Relaxed structures: AuTaS3

Hydrostatic pressure was applied to AuTaS3. The atoms and the lattice relaxed at each pressure.

AuTaS3 (Cmcm), at 4 GPa, relaxed in r2SCAN (VASP):
{"group": "Cmcm", "cell": {"a": 3.346, "b": 14.097, "c": 7.596}, "sites": [["Au", "4a", 0, 0, 0], ["S", "4c", 0, 0.0971, 0.25], ["S", "8f", 0, 0.3256, 0.0719], ["Ta", "4c", 0, 0.2648, 0.75]]}

AuTaS3 (Cmcm), at 4 GPa, relaxed in PBEsol (VASP):
{"group": "Cmcm", "cell": {"a": 3.285, "b": 13.905, "c": 7.559}, "sites": [["Au", "4a", 0, 0, 0], ["S", "4c", 0, 0.097, 0.25], ["S", "8f", 0, 0.3277, 0.0702], ["Ta", "4c", 0, 0.2646, 0.75]]}

AuTaS3 (Cmcm), at 8 GPa, relaxed in r2SCAN (VASP):
{"group": "Cmcm", "cell": {"a": 3.304, "b": 13.888, "c": 7.561}, "sites": [["Au", "4a", 0, 0, 0], ["S", "4c", 0, 0.0968, 0.25], ["S", "8f", 0, 0.3274, 0.0712], ["Ta", "4c", 0, 0.2645, 0.75]]}

AuTaS3 (Cmcm), at 8 GPa, relaxed in PBEsol (VASP):
{"group": "Cmcm", "cell": {"a": 3.245, "b": 13.724, "c": 7.523}, "sites": [["Au", "4a", 0, 0, 0], ["S", "4c", 0, 0.0969, 0.25], ["S", "8f", 0, 0.3295, 0.0693], ["Ta", "4c", 0, 0.2642, 0.75]]}

AuTaS3 (Cmcm), at 12 GPa, relaxed in r2SCAN (VASP):
{"group": "Cmcm", "cell": {"a": 3.268, "b": 13.716, "c": 7.529}, "sites": [["Au", "4a", 0, 0, 0], ["S", "4c", 0, 0.0967, 0.25], ["S", "8f", 0, 0.329, 0.0705], ["Ta", "4c", 0, 0.2641, 0.75]]}

AuTaS3 (Cmcm), at 12 GPa, relaxed in PBEsol (VASP):
{"group": "Cmcm", "cell": {"a": 3.209, "b": 13.578, "c": 7.489}, "sites": [["Au", "4a", 0, 0, 0], ["S", "4c", 0, 0.0968, 0.25], ["S", "8f", 0, 0.3309, 0.0686], ["Ta", "4c", 0, 0.2638, 0.75]]}

AuTaS3 (Cmcm), at 16 GPa, relaxed in r2SCAN (VASP):
{"group": "Cmcm", "cell": {"a": 3.234, "b": 13.57, "c": 7.499}, "sites": [["Au", "4a", 0, 0, 0], ["S", "4c", 0, 0.0965, 0.25], ["S", "8f", 0, 0.3303, 0.0699], ["Ta", "4c", 0, 0.2638, 0.75]]}

AuTaS3 (Cmcm), at 16 GPa, relaxed in PBEsol (VASP):
{"group": "Cmcm", "cell": {"a": 3.176, "b": 13.458, "c": 7.456}, "sites": [["Au", "4a", 0, 0, 0], ["S", "4c", 0, 0.0968, 0.25], ["S", "8f", 0, 0.3322, 0.068], ["Ta", "4c", 0, 0.2634, 0.75]]}
